HgMg3S3Te (P3m1)

HgMg3S3Te was derived from HgZn3S3Te (P3m1; itself made from ZnS by substitution) by replacing Zn by Mg.

How was it computed?
The geometry is from r2SCAN (VASP, 450 eV cutoff) under symmetry constraints. Single-point runs followed with the hybrid HSE06 (VASP). Values from PBEsol (VASP) follow a separate relaxation.

Computing times, on virtual CPUs of a shared Intel Xeon server
Method | k-points | One run
r2SCAN (VASP) | 7×7×2 | not given
r2SCAN (GPAW) | 7×7×2 | 4.6 min on 4 CPUs
PBEsol (VASP) | 7×7×2 | not given
TASK (GPAW) | 7×7×2 | 3.3 min on 2 CPUs
HSE06 (VASP) | 4×4×1 | not given
HSEsol (VASP) | 4×4×1 | not given
One run is the wall time to compute the 8-atom cell from scratch, at fixed geometry with those k-points, plus any analysis of its bands, orbitals and charges, which differs between methods.

Spin-orbit coupling is left out of the properties listed below, though the crystal holds Hg and Te. The formation energy's elemental references include the S8 molecule.

Where are the atoms?
data_HgMg3S3Te
_symmetry_space_group_name_H-M 'P3m1'
_symmetry_Int_Tables_number 156
_cell_length_a 4.199
_cell_length_b 4.199
_cell_length_c 13.618
_cell_angle_alpha 90
_cell_angle_beta 90
_cell_angle_gamma 120
loop_
_atom_site_label
_atom_site_fract_x
_atom_site_fract_y
_atom_site_fract_z
S1 0.6667 0.3333 0.4466
S2 0.3333 0.6667 0.6996
S3 0.6667 0.3333 0.9262
Mg1 0.3333 0.6667 0.9744
Mg2 0.6667 0.3333 0.2663
Mg3 0.6667 0.3333 0.7467
Te1 0.3333 0.6667 0.1799
Hg1 0.3333 0.6667 0.5103

What is known of its stability?
At 0 K, the machine-learned potential PET-MAD-S 1.6+D3(BJ) finds no imaginary vibration in a supercell of 32 atoms.

What does the calculation predict?
Property | Method and value
Band gap (eV) | r2SCAN gives 0.45, HSE06 gives 0.96, PBEsol gives 0.03
Formation energy (eV/atom) | r2SCAN gives −1.097, PBEsol gives −0.919
Volume per atom (Å³) | r2SCAN gives 25.99, PBEsol gives 25.69
Harmonic-mean electron mass (m_e) | r2SCAN gives 0.196

In r2SCAN the gap is direct; the valence edge is mainly Te p; the conduction edge is mainly Hg s and S s.